Relaxed structures: Mo

In pure Mo, every Mo atom was replaced by Ni, Ru or W. Each began in the structure of Mo, and the atoms and the lattice relaxed within its symmetry.

Ni (Im-3m), spin-polarized, unstable to distortion according to a learned potential, relaxed in PBE (VASP):
{"group": "Im-3m", "cell": {"a": 2.799}, "sites": [["Ni", "2a", 0, 0, 0]]}

Ni (Im-3m), spin-polarized, unstable to distortion according to a learned potential, relaxed in PBEsol (CP2K):
{"group": "Im-3m", "cell": {"a": 2.767}, "sites": [["Ni", "2a", 0, 0, 0]]}
